Relaxed structures: Ti4GaC2As

In Ti4GaC2As, one Ti atom in 16 (site 2 of 2) was replaced by Nb or Ta. All runs used one cell of 32 atoms, in which the atoms and the lattice relaxed.

Ti4GaC2As (P-6m2), relaxed in SG4 (VASP):
{"group": "P-6m2", "cell": {"a": 3.083, "c": 12.766}, "sites": [["As", "1d", "1/3", "2/3", 0.5], ["C", "2i", "2/3", "1/3", 0.2581], ["Ga", "1a", 0, 0, 0], ["Ti", "2g", 0, 0, 0.3481], ["Ti", "2h", "1/3", "2/3", 0.1704]]}

Ti4GaC2As (P-6m2), relaxed in HSE06 (our DFT code):
{"group": "P-6m2", "cell": {"a": 3.109, "c": 12.701}, "sites": [["As", "1d", "1/3", "2/3", 0.5], ["C", "2i", "2/3", "1/3", 0.2601], ["Ga", "1a", 0, 0, 0], ["Ti", "2g", 0, 0, 0.3504], ["Ti", "2h", "1/3", "2/3", 0.1727]]}

Nb substituting for Ti (site 2 of 2) in Ti4GaC2As (P-6m2), 1 in 16, relaxed in r2SCAN (our DFT code):
{"group": "P3m1", "cell": {"a": 6.28, "c": 12.666}, "sites": [["As", "1a", 0, 0, 0.4998], ["As", "3d", 0.0001, 0.5001, 0.5002], ["C", "1c", "2/3", "1/3", 0.2606], ["C", "1c", "2/3", "1/3", 0.7399], ["C", "3d", 0.1664, 0.3329, 0.7401], ["C", "3d", 0.1678, 0.3357, 0.261], ["Ga", "1b", "1/3", "2/3", 0.9994], ["Ga", "3d", 0.3397, 0.1698, 0.9992], ["Nb", "1a", 0, 0, 0.1693], ["Ti", "1a", 0, 0, 0.8294], ["Ti", "1b", "1/3", "2/3", 0.3513], ["Ti", "1b", "1/3", "2/3", 0.6487], ["Ti", "3d", 0.3331, 0.1666, 0.6489], ["Ti", "3d", 0.3341, 0.1671, 0.3518], ["Ti", "3d", 0.5, 0, 0.8279], ["Ti", "3d", 0.5, 0.0001, 0.1715]]}

Nb substituting for Ti (site 2 of 2) in Ti4GaC2As (P-6m2), 1 in 16, relaxed in PBEsol (our DFT code):
{"group": "P3m1", "cell": {"a": 6.194, "c": 12.707}, "sites": [["As", "1a", 0, 0, 0.4999], ["As", "3d", 0.0002, 0.5001, 0.5002], ["C", "1c", "2/3", "1/3", 0.2591], ["C", "1c", "2/3", "1/3", 0.7412], ["C", "3d", 0.1664, 0.3329, 0.7415], ["C", "3d", 0.1679, 0.3358, 0.2598], ["Ga", "1b", "1/3", "2/3", 0.9994], ["Ga", "3d", 0.3387, 0.1693, 0.999], ["Nb", "1a", 0, 0, 0.1684], ["Ti", "1a", 0, 0, 0.83], ["Ti", "1b", "1/3", "2/3", 0.3494], ["Ti", "1b", "1/3", "2/3", 0.651], ["Ti", "3d", 0.3331, 0.1665, 0.6511], ["Ti", "3d", 0.3342, 0.1671, 0.3497], ["Ti", "3d", 0.5, 0.0001, 0.1706], ["Ti", "3d", 0.5, 0.0001, 0.8287]]}

Nb substituting for Ti (site 2 of 2) in Ti4GaC2As (P-6m2), 1 in 16, relaxed in SG4 (VASP):
{"group": "P3m1", "cell": {"a": 6.182, "c": 12.742}, "sites": [["As", "1a", 0, 0, 0.4999], ["As", "3d", 0.0003, 0.5002, 0.5002], ["C", "1c", "2/3", "1/3", 0.259], ["C", "1c", "2/3", "1/3", 0.7413], ["C", "3d", 0.1664, 0.3329, 0.7415], ["C", "3d", 0.1678, 0.3355, 0.2596], ["Ga", "1b", "1/3", "2/3", 0.9994], ["Ga", "3d", 0.3382, 0.1691, 0.999], ["Nb", "1a", 0, 0, 0.1685], ["Ti", "1a", 0, 0, 0.83], ["Ti", "1b", "1/3", "2/3", 0.3491], ["Ti", "1b", "1/3", "2/3", 0.6513], ["Ti", "3d", 0.3331, 0.1666, 0.6513], ["Ti", "3d", 0.3343, 0.1671, 0.3495], ["Ti", "3d", 0.5, 0.0001, 0.8288], ["Ti", "3d", 0.5, 0.0001, 0.1705]]}

Nb substituting for Ti (site 2 of 2) in Ti4GaC2As (P-6m2), 1 in 16, relaxed in HSE06 (our DFT code):
{"group": "P3m1", "cell": {"a": 6.235, "c": 12.672}, "sites": [["As", "1a", 0, 0, 0.4998], ["As", "3d", 0.0002, 0.5001, 0.5001], ["C", "1c", "2/3", "1/3", 0.261], ["C", "1c", "2/3", "1/3", 0.7395], ["C", "3d", 0.1664, 0.3328, 0.7395], ["C", "3d", 0.1682, 0.3363, 0.2617], ["Ga", "1b", "1/3", "2/3", 0.9991], ["Ga", "3d", 0.3377, 0.1689, 0.9993], ["Nb", "1a", 0, 0, 0.1707], ["Ti", "1a", 0, 0, 0.8278], ["Ti", "1b", "1/3", "2/3", 0.3514], ["Ti", "1b", "1/3", "2/3", 0.6487], ["Ti", "3d", 0.0003, 0.5002, 0.1728], ["Ti", "3d", 0.3333, 0.1667, 0.649], ["Ti", "3d", 0.3338, 0.1669, 0.3517], ["Ti", "3d", 0.5, 0, 0.8266]]}

Ta substituting for Ti (site 2 of 2) in Ti4GaC2As (P-6m2), 1 in 16, relaxed in r2SCAN (our DFT code):
{"group": "P3m1", "cell": {"a": 6.277, "c": 12.662}, "sites": [["As", "1a", 0, 0, 0.4999], ["As", "3d", 0.0007, 0.5004, 0.5002], ["C", "1c", "2/3", "1/3", 0.2605], ["C", "1c", "2/3", "1/3", 0.7403], ["C", "3d", 0.1665, 0.333, 0.7402], ["C", "3d", 0.167, 0.3341, 0.2604], ["Ga", "1b", "1/3", "2/3", 0.9994], ["Ga", "3d", 0.3362, 0.1681, 0.9993], ["Ta", "1a", 0, 0, 0.17], ["Ti", "1a", 0, 0, 0.829], ["Ti", "1b", "1/3", "2/3", 0.3505], ["Ti", "1b", "1/3", "2/3", 0.649], ["Ti", "3d", 0.3333, 0.1667, 0.649], ["Ti", "3d", 0.3347, 0.1674, 0.352], ["Ti", "3d", 0.5, 0, 0.8283], ["Ti", "3d", 0.5003, 0.0006, 0.1711]]}

Ta substituting for Ti (site 2 of 2) in Ti4GaC2As (P-6m2), 1 in 16, relaxed in PBEsol (our DFT code):
{"group": "P3m1", "cell": {"a": 6.192, "c": 12.705}, "sites": [["As", "1a", 0, 0, 0.4999], ["As", "3d", 0.0006, 0.5003, 0.5003], ["C", "1c", "2/3", "1/3", 0.2591], ["C", "1c", "2/3", "1/3", 0.7415], ["C", "3d", 0.1665, 0.333, 0.7416], ["C", "3d", 0.1673, 0.3346, 0.2593], ["Ga", "1b", "1/3", "2/3", 0.9994], ["Ga", "3d", 0.3368, 0.1684, 0.999], ["Ta", "1a", 0, 0, 0.1688], ["Ti", "1a", 0, 0, 0.8298], ["Ti", "1b", "1/3", "2/3", 0.3487], ["Ti", "1b", "1/3", "2/3", 0.6512], ["Ti", "3d", 0.3332, 0.1666, 0.6512], ["Ti", "3d", 0.3346, 0.1673, 0.3499], ["Ti", "3d", 0.5, 0.0001, 0.829], ["Ti", "3d", 0.5003, 0.0005, 0.1703]]}

Ta substituting for Ti (site 2 of 2) in Ti4GaC2As (P-6m2), 1 in 16, relaxed in SG4 (VASP):
{"group": "P3m1", "cell": {"a": 6.181, "c": 12.74}, "sites": [["As", "1a", 0, 0, 0.4999], ["As", "3d", 0.0006, 0.5003, 0.5003], ["C", "1c", "2/3", "1/3", 0.259], ["C", "1c", "2/3", "1/3", 0.7415], ["C", "3d", 0.1665, 0.333, 0.7416], ["C", "3d", 0.1674, 0.3347, 0.2593], ["Ga", "1b", "1/3", "2/3", 0.9994], ["Ga", "3d", 0.337, 0.1685, 0.999], ["Ta", "1a", 0, 0, 0.1686], ["Ti", "1a", 0, 0, 0.8298], ["Ti", "1b", "1/3", "2/3", 0.3486], ["Ti", "1b", "1/3", "2/3", 0.6514], ["Ti", "3d", 0.3332, 0.1666, 0.6514], ["Ti", "3d", 0.3346, 0.1673, 0.3497], ["Ti", "3d", 0.5, 0, 0.8291], ["Ti", "3d", 0.5003, 0.0005, 0.1703]]}

Ta substituting for Ti (site 2 of 2) in Ti4GaC2As (P-6m2), 1 in 16, relaxed in HSE06 (our DFT code):
{"group": "P3m1", "cell": {"a": 6.233, "c": 12.671}, "sites": [["As", "1a", 0, 0, 0.4998], ["As", "3d", 0.0007, 0.5003, 0.5002], ["C", "1c", "2/3", "1/3", 0.261], ["C", "1c", "2/3", "1/3", 0.7398], ["C", "3d", 0.1664, 0.3329, 0.7396], ["C", "3d", 0.1676, 0.3352, 0.2613], ["Ga", "1b", "1/3", "2/3", 0.9993], ["Ga", "3d", 0.3365, 0.1682, 0.9992], ["Ta", "1a", 0, 0, 0.1709], ["Ti", "1a", 0, 0, 0.8276], ["Ti", "1b", "1/3", "2/3", 0.3507], ["Ti", "1b", "1/3", "2/3", 0.6489], ["Ti", "3d", 0.3334, 0.1667, 0.649], ["Ti", "3d", 0.3343, 0.1672, 0.3518], ["Ti", "3d", 0.5, 0, 0.8269], ["Ti", "3d", 0.5001, 0.0002, 0.1726]]}
